Ca2Co3Zn (R-3m)

Ca2Co3Zn was modelled from Ca2Rh3Zn (R-3m) by replacing Rh by Co.

Method
We optimised the atoms and lattice with plane-wave PBEsol in VASP, keeping the symmetry. We then ran r2SCAN (GPAW) and MS0 (VASP) on the result. For comparison we relaxed it with the machine-learned potential SevenNet-0.

Computing times, on virtual CPUs of a shared Intel Xeon server
Method | k-points | One run
PBEsol (VASP) | 8×8×8 | not given
r2SCAN (GPAW) | 8×8×8 | 3.9 min on 8 CPUs
MS0 (VASP) | 8×8×8 | not given
SevenNet-0 | n/a | under 1 s on 1 CPU
PBEsol+DMFT (w2dynamics) | 10×10×10 | not given
One run is the wall time to compute the 6-atom cell from scratch, at fixed geometry with those k-points, plus any analysis of its bands, orbitals and charges, which differs between methods. DMFT's k-points and times are for primitive cells, which can have fewer atoms, and one run covers its bands and all the iterations of its loop.

MS0 is the first meta-GGA “made simple”. The density of states is a broadened average over interpolated bands, and can be 20% or more from the value at the Fermi level itself. Bulk Ca2Co3Zn was computed with parallel spins. At its relaxed geometry under PBEsol, the lower of two antiparallel starts ends about 20 meV per magnetic atom higher, and no other order was tried.

Properties
Property | Method and value
Formation energy (eV/atom) | PBEsol gives 0.040, SevenNet-0 gives 0.014
Spin moment per atom (μB) | PBEsol gives 0.53, r2SCAN gives 0.58, MS0 gives 0.65
Volume per atom (Å³) | PBEsol gives 15.58, SevenNet-0 gives 16.48
Bulk modulus (GPa) | SevenNet-0 gives 73
Density of states at E_F (states/eV per atom) | PBEsol gives 0.76, r2SCAN gives 0.42, MS0 gives 0.50

It has no band gap in PBEsol, and the states at the Fermi level are mainly Co d. Dynamical mean-field theory (PBEsol+DMFT in w2dynamics; U = 7.3 eV and J = 0.88 eV on Co d) describes the paramagnet at 600 K. Such results depend on U and J. The paramagnet is a Fermi liquid. It has a mass enhancement of 2.4 and no large unscreened d moment.

Stability
At 0 K, SevenNet-0 finds no imaginary vibration in a supercell of 48 atoms. In PBEsol it is unstable against its elements.

Structure
Trigonal, R-3m (No. 166, hexagonal axes), with a = 5.031 Å, c = 12.795 Å
Ca 6c (0, 0, 0.3793)
Zn 3a (0, 0, 0)
Co 9d (0, 1/2, 1/2)